Relaxed structures: Ba3Nb2O8

The amount of S in Ba3Nb2O8 was varied, by putting it in place of one O atom (5-fold site) in cells of 52 and 13 atoms. In each cell the atoms and the lattice relaxed.

S substituting for O (5-fold site) in Ba3Nb2O8 (R-3m), 3.12% S, relaxed in HSE06:
52
Lattice="6.1381 3.5074 -7.0298 0.0316 -7.0694 -7.0298 -6.2756 3.6232 -7.0899" pbc="T T T"
O 1.445 -0.834 -18.984
O -1.686 -0.797 -18.947
O -0.153 1.858 -18.947
Ba -0.04 0.023 -16.882
Nb -3.132 -1.681 -15.651
Nb -0.11 3.553 -15.651
Nb 3.125 -1.804 -15.638
O -0.049 0.028 -14.244
Ba 6.088 -3.515 -14.12
Ba -0.139 -3.383 -14.05
Ba 2.86 1.812 -14.05
Ba -2.785 1.608 -13.997
O 3.273 -1.889 -13.827
O -3.062 -1.574 -13.826
O -0.167 3.439 -13.826
Nb 0.025 -0.014 -12.418
O -4.726 0.962 -12.134
O -3.196 3.612 -12.134
O -1.755 -4.212 -11.985
O 2.77 3.626 -11.985
O 0.023 -1.777 -11.89
O 1.551 0.869 -11.89
O -1.484 0.857 -11.807
Ba 3.269 -1.888 -11.298
Ba -3.119 -1.798 -11.237
Ba -0.002 3.601 -11.237
Ba 0.056 -3.674 -9.943
Ba 3.209 1.788 -9.943
Ba -3.248 1.876 -9.94
O 3.16 -3.584 -9.195
O -4.781 -0.897 -9.208
O 4.684 -0.945 -9.195
O -1.614 4.589 -9.208
O -3.075 -3.538 -9.115
O -1.887 -0.621 -9.125
O -0.405 1.945 -9.125
O 1.527 4.432 -9.115
S 1.478 -0.853 -8.921
Nb -0.468 0.27 -8.426
O 0.074 -3.939 -7.39
O -3.365 1.943 -7.388
O 3.448 1.905 -7.39
O -0.73 0.422 -6.642
Nb 0.053 -3.602 -5.603
Nb 3.146 1.755 -5.603
Nb -3.227 1.863 -5.571
O -1.43 -2.603 -5.102
O 1.54 2.54 -5.102
Ba 0.163 -0.094 -4.312
O -1.569 0.906 -2.325
O 0.062 -1.834 -2.173
O 1.619 0.864 -2.173

S substituting for O (5-fold site) in Ba3Nb2O8 (R-3m), 3.12% S, relaxed in PBEsol:
52
Lattice="6.0249 3.5085 -6.9716 -0.026 -6.972 -6.9716 -6.1785 3.5672 -7.0756" pbc="T T T"
O -1.707 -0.75 -18.79
O 1.364 -0.787 -18.803
O -0.204 1.853 -18.79
Ba -0.099 0.057 -16.763
Nb -3.161 -1.619 -15.58
Nb -0.179 3.547 -15.58
Nb 3.052 -1.762 -15.524
O -0.033 0.019 -14.123
Ba -0.247 -3.241 -13.961
Ba 2.683 1.835 -13.961
Ba -2.738 1.581 -13.91
O 3.284 -1.896 -13.71
O -3.001 -1.53 -13.745
O -0.175 3.364 -13.745
Nb 0.007 -0.004 -12.282
O -4.651 0.946 -12.093
O -3.145 3.555 -12.093
O -1.779 -4.087 -11.899
O 2.65 3.585 -11.899
O 0.044 -1.768 -11.741
O 1.553 0.846 -11.741
O -1.511 0.873 -11.698
Ba -3.133 -1.789 -11.177
Ba 3.108 -1.794 -11.203
Ba -0.017 3.607 -11.177
Ba 0.002 -3.65 -9.872
Ba 3.162 1.823 -9.872
Ba -3.274 1.89 -9.911
O -4.777 -0.961 -9.207
O -1.556 4.617 -9.207
O 2.997 -3.455 -9.135
O 4.49 -0.868 -9.135
O -1.98 -0.569 -9.081
O -0.497 1.999 -9.081
O -3.027 -3.481 -9.035
O 1.501 4.362 -9.035
S 1.36 -0.785 -8.691
Nb -0.6 0.347 -8.324
O 0.14 -4.034 -7.362
O 3.563 1.896 -7.362
O -3.457 1.996 -7.377
O -1.009 0.583 -6.548
Nb 0.037 -3.583 -5.587
Nb -3.148 1.818 -5.57
Nb 3.122 1.759 -5.587
O -1.44 -2.532 -5.152
O 1.473 2.513 -5.152
Ba 0.166 -0.096 -4.38
O -1.496 0.864 -2.398
O 0.062 -1.794 -2.219
O 1.585 0.844 -2.219
Ba -0.033 0.019 -0.063

S substituting for O (5-fold site) in Ba3Nb2O8 (R-3m), 3.12% S, relaxed in r2SCAN:
52
Lattice="6.0899 3.5187 -7.0571 -0.0023 -7.0333 -7.0571 -6.2302 3.597 -7.1397" pbc="T T T"
O -1.687 -0.783 -19.016
O 1.418 -0.819 -19.04
O -0.165 1.852 -19.016
Ba -0.066 0.038 -16.953
Nb 3.083 -1.78 -15.705
Nb -3.152 -1.66 -15.748
Nb -0.138 3.56 -15.748
O -0.033 0.019 -14.285
Ba -0.177 -3.314 -14.119
Ba -2.744 1.584 -14.064
Ba 2.781 1.81 -14.119
O 3.222 -1.86 -13.878
O -3.042 -1.566 -13.909
O -0.165 3.417 -13.909
Nb 0.026 -0.015 -12.442
O -4.678 0.936 -12.215
O -3.149 3.583 -12.215
O -1.756 -4.173 -12.044
O 2.735 3.607 -12.044
O 0.046 -1.78 -11.898
O 1.564 0.85 -11.898
O -1.49 0.86 -11.839
Ba -3.139 -1.791 -11.309
Ba 3.173 -1.832 -11.339
Ba -0.018 3.614 -11.309
Ba 0.013 -3.665 -9.972
Ba 3.181 1.821 -9.972
Ba -3.276 1.892 -10.011
O -4.777 -0.931 -9.286
O -1.582 4.603 -9.286
O -3.056 -3.518 -9.165
O 3.083 -3.526 -9.242
O 4.596 -0.907 -9.242
O -1.935 -0.603 -9.186
O -0.445 1.977 -9.186
O 1.518 4.405 -9.165
S 1.416 -0.817 -8.837
Nb -0.546 0.315 -8.443
O 0.088 -4.01 -7.424
O 3.517 1.928 -7.424
O -3.447 1.99 -7.443
O -0.92 0.531 -6.663
Nb 0.046 -3.606 -5.636
Nb -3.179 1.836 -5.625
Nb 3.146 1.763 -5.636
O -1.433 -2.572 -5.158
O 1.511 2.527 -5.158
Ba 0.128 -0.074 -4.392
O -1.531 0.884 -2.358
O 0.057 -1.816 -2.227
O 1.601 0.858 -2.227
Ba -0.023 0.014 -0.06

S substituting for O (5-fold site) in Ba3Nb2O8 (R-3m), 12.5% S, relaxed in HSE06:
13
Lattice="-3.4943 5.5968 -0.0088 3.0998 5.369 0 3.3512 -1.9348 -7.0032" pbc="T T T"
Ba 0.1 3.522 -6.855
O 2.714 5.592 -6.617
Nb 3.243 1.707 -5.553
O 3.12 -0.075 -5.031
O 4.725 2.704 -5.031
O 1.742 2.574 -4.875
Ba 3.609 5.075 -4.243
Ba 0.137 3.5 -2.86
S 1.439 6.328 -2.17
O 1.535 1.002 -2.036
O 2.999 3.538 -2.036
Nb -0.468 7.429 -1.415
O -0.309 3.758 -0.344

S substituting for O (5-fold site) in Ba3Nb2O8 (R-3m), 12.5% S, relaxed in PBEsol:
13
Lattice="-3.3852 5.4972 -0.0104 3.0681 5.3141 0 3.2666 -1.886 -6.9516" pbc="T T T"
Ba 0.211 3.421 -6.811
O 2.595 5.587 -6.569
Nb 3.226 1.68 -5.492
O -0.288 5.385 -4.988
O 1.329 8.185 -4.988
O 1.737 2.54 -4.772
Ba 3.531 5.047 -4.247
Ba 0.099 3.486 -2.846
O 1.486 0.974 -2.075
O 2.967 3.54 -2.075
S 1.48 6.231 -2.116
Nb -0.428 7.333 -1.428
O -0.368 3.755 -0.328

S substituting for O (5-fold site) in Ba3Nb2O8 (R-3m), 12.5% S, relaxed in r2SCAN:
13
Lattice="-3.4215 5.5496 -0.0194 3.0954 5.3613 0 3.2903 -1.8997 -7.0182" pbc="T T T"
Ba 0.202 3.458 -6.884
O 2.607 5.643 -6.657
Nb 3.243 1.702 -5.548
O -0.302 5.458 -5.048
O 1.313 8.255 -5.048
O 1.751 2.564 -4.826
Ba 3.543 5.103 -4.295
Ba 0.08 3.528 -2.876
O 1.523 0.978 -2.096
O 3.01 3.553 -2.096
S 1.485 6.291 -2.118
Nb -0.437 7.401 -1.45
O -0.364 3.784 -0.321
